Relaxed structures: In3Al2P5

A uniaxial stress strained In3Al2P5 along [0001]. Positive strain is tensile. Indices refer to the conventional cell of the ordered crystal (R3m). On the cubic axes of the simpler crystal in which Al and In aren't told apart, [0001] is of the type <111>. The atoms and the rest of the lattice relaxed, so that the only stress is the imposed one.

In3Al2P5 (R3m), +0.8% uniaxial strain along [0001], relaxed in PBEsol (VASP):
{"group": "R3m", "cell": {"a": 4.032, "c": 49.954}, "sites": [["Al", "3a", 0, 0, 0.0023], ["Al", "3a", 0, 0, 0.3978], ["In", "3a", 0, 0, 0.2002], ["In", "3a", 0, 0, 0.6033], ["In", "3a", 0, 0, 0.7973], ["P", "3a", 0, 0, 0.05], ["P", "3a", 0, 0, 0.2511], ["P", "3a", 0, 0, 0.4452], ["P", "3a", 0, 0, 0.6546], ["P", "3a", 0, 0, 0.8481]]}

In3Al2P5 (R3m), +1.6% uniaxial strain along [0001], relaxed in PBEsol (VASP):
{"group": "R3m", "cell": {"a": 4.025, "c": 50.351}, "sites": [["Al", "3a", 0, 0, 0.0024], ["Al", "3a", 0, 0, 0.398], ["In", "3a", 0, 0, 0.2003], ["In", "3a", 0, 0, 0.6034], ["In", "3a", 0, 0, 0.7974], ["P", "3a", 0, 0, 0.0499], ["P", "3a", 0, 0, 0.251], ["P", "3a", 0, 0, 0.4451], ["P", "3a", 0, 0, 0.6545], ["P", "3a", 0, 0, 0.848]]}

In3Al2P5 (R3m), +2.4% uniaxial strain along [0001], relaxed in PBEsol (VASP):
{"group": "R3m", "cell": {"a": 4.018, "c": 50.747}, "sites": [["Al", "3a", 0, 0, 0.602], ["Al", "3a", 0, 0, 0.9975], ["In", "3a", 0, 0, 0.2025], ["In", "3a", 0, 0, 0.3965], ["In", "3a", 0, 0, 0.7996], ["P", "3a", 0, 0, 0.152], ["P", "3a", 0, 0, 0.3456], ["P", "3a", 0, 0, 0.555], ["P", "3a", 0, 0, 0.7491], ["P", "3a", 0, 0, 0.9502]]}

In3Al2P5 (R3m), +2.4% uniaxial strain along [0001], other dimensions held, relaxed in PBEsol (VASP):
{"group": "R3m", "cell": {"a": 4.039, "c": 50.747}, "sites": [["Al", "3a", 0, 0, 0.0025], ["Al", "3a", 0, 0, 0.398], ["In", "3a", 0, 0, 0.2003], ["In", "3a", 0, 0, 0.6034], ["In", "3a", 0, 0, 0.7974], ["P", "3a", 0, 0, 0.0499], ["P", "3a", 0, 0, 0.251], ["P", "3a", 0, 0, 0.4451], ["P", "3a", 0, 0, 0.6544], ["P", "3a", 0, 0, 0.848]]}
